Relaxed structures: HfSnTe3S

Shear strain was applied to HfSnTe3S between [010] and [100]. The strain is the decrease of the right angle between them, in hundredths of a radian. Indices refer to the conventional cell of the ordered crystal (Pm). Only the atoms relaxed in the strained cells.

HfSnTe3S (Pm), +1.5% shear strain between [010] and [100], relaxed in r2SCAN+D3(BJ) (VASP):
6
Lattice="0.0489 6.6265 0.0565 3.8577 0.0294 0.0003 -0.0001 -0.0817 -7.1951" pbc="T T T"
Hf 0.052 6.176 -7.041
S 1.989 5.021 -6.103
Te 3.847 1.659 -5.054
Sn 1.925 0.238 -3.397
Te 0.056 4.885 -2.431
Te 1.92 1.687 -0.987

HfSnTe3S (Pm), +1.5% shear strain between [010] and [100], relaxed in PBE+D3(BJ) (GPAW):
6
Lattice="0.0482 6.4173 0.0072 3.8081 0.0285 0 -0.0001 -0.0262 -7.1349" pbc="T T T"
Hf 0.052 6.022 -7.027
S 1.964 4.871 -5.996
Te 3.798 1.765 -5.068
Sn 1.9 0.233 -3.439
Te 0.053 4.653 -2.437
Te 1.896 1.687 -0.984

HfSnTe3S (Pm), +3% shear strain between [010] and [100], relaxed in r2SCAN+D3(BJ) (VASP):
6
Lattice="0.0977 6.6265 0.0565 3.8577 0.0589 0.0005 -0.0003 -0.0817 -7.1951" pbc="T T T"
Hf 0.104 6.177 -7.04
S 2.05 5.036 -6.103
Te 3.837 1.689 -5.053
Sn 1.922 0.252 -3.397
Te 0.112 4.886 -2.431
Te 1.911 1.701 -0.987

HfSnTe3S (Pm), +3% shear strain between [010] and [100], relaxed in PBE+D3(BJ) (GPAW):
6
Lattice="0.0965 6.4173 0.0072 3.8081 0.057 0.0001 -0.0003 -0.0262 -7.1349" pbc="T T T"
Hf 0.105 6.023 -7.028
S 2.025 4.887 -5.997
Te 3.788 1.792 -5.066
Sn 1.896 0.247 -3.439
Te 0.107 4.654 -2.438
Te 1.888 1.7 -0.983

HfSnTe3S (Pm), +4.5% shear strain between [010] and [100], relaxed in r2SCAN+D3(BJ) (VASP):
6
Lattice="0.1466 6.6265 0.0565 3.8577 0.0883 0.0008 -0.0004 -0.0817 -7.1951" pbc="T T T"
Hf 0.157 6.177 -7.04
S 2.11 5.051 -6.104
Te 3.827 1.718 -5.053
Sn 1.918 0.267 -3.397
Te 0.168 4.887 -2.432
Te 1.902 1.714 -0.986

HfSnTe3S (Pm), +4.5% shear strain between [010] and [100], relaxed in PBE+D3(BJ) (GPAW):
6
Lattice="0.1447 6.4173 0.0072 3.8081 0.0855 0.0001 -0.0004 -0.0262 -7.1349" pbc="T T T"
Hf 0.157 6.023 -7.028
S 2.085 4.902 -5.998
Te 3.778 1.82 -5.064
Sn 1.892 0.262 -3.438
Te 0.161 4.654 -2.44
Te 1.88 1.714 -0.982
